Relaxed structures: TaNbO5

A uniaxial stress strained TaNbO5 along [001]. Positive strain is tensile. Indices refer to the conventional cell of the ordered crystal (Pmm2). The atoms and the rest of the lattice relaxed, so that the only stress is the imposed one.

TaNbO5 (Pmm2), -1% uniaxial strain along [001], relaxed in PBE (VASP):
{"group": "Pmm2", "cell": {"a": 3.859, "b": 13.097, "c": 3.912}, "sites": [["Nb", "2g", 0, 0.1454, 0.0481], ["O", "1a", 0, 0, 0.0045], ["O", "1d", 0.5, 0.5, 0.9887], ["O", "2g", 0, 0.1477, 0.5084], ["O", "2g", 0, 0.3151, 0.9944], ["O", "2h", 0.5, 0.1846, 0.0011], ["O", "2h", 0.5, 0.3509, 0.4862], ["Ta", "2h", 0.5, 0.3539, 0.9654]]}

TaNbO5 (Pmm2), -2% uniaxial strain along [001], relaxed in PBE (VASP):
{"group": "Pmm2", "cell": {"a": 3.864, "b": 13.126, "c": 3.873}, "sites": [["Nb", "2g", 0, 0.1453, 0.038], ["O", "1a", 0, 0, 0.0012], ["O", "1d", 0.5, 0.5, 0.99], ["O", "2g", 0, 0.1485, 0.5056], ["O", "2g", 0, 0.3153, 0.9945], ["O", "2h", 0.5, 0.1844, 0.9989], ["O", "2h", 0.5, 0.3502, 0.4886], ["Ta", "2h", 0.5, 0.3541, 0.9788]]}

TaNbO5 (Pmm2), -3% uniaxial strain along [001], relaxed in PBE (VASP):
{"group": "Pmm2", "cell": {"a": 3.869, "b": 13.142, "c": 3.833}, "sites": [["Nb", "2g", 0, 0.1453, 0.0271], ["O", "1a", 0, 0, 0.9994], ["O", "1d", 0.5, 0.5, 0.9922], ["O", "2g", 0, 0.1501, 0.5034], ["O", "2g", 0, 0.3158, 0.9955], ["O", "2h", 0.5, 0.1841, 0.9977], ["O", "2h", 0.5, 0.3485, 0.4919], ["Ta", "2h", 0.5, 0.3542, 0.9887]]}

TaNbO5 (Pmm2), -3% uniaxial strain along [001], other dimensions held, relaxed in PBE (VASP):
{"group": "Pmm2", "cell": {"a": 3.856, "b": 13.066, "c": 3.833}, "sites": [["Nb", "2g", 0, 0.1455, 0.0296], ["O", "1a", 0, 0, 0.9994], ["O", "1d", 0.5, 0.5, 0.9914], ["O", "2g", 0, 0.1502, 0.5049], ["O", "2g", 0, 0.3158, 0.9951], ["O", "2h", 0.5, 0.1839, 0.9978], ["O", "2h", 0.5, 0.3484, 0.4907], ["Ta", "2h", 0.5, 0.3539, 0.9865]]}
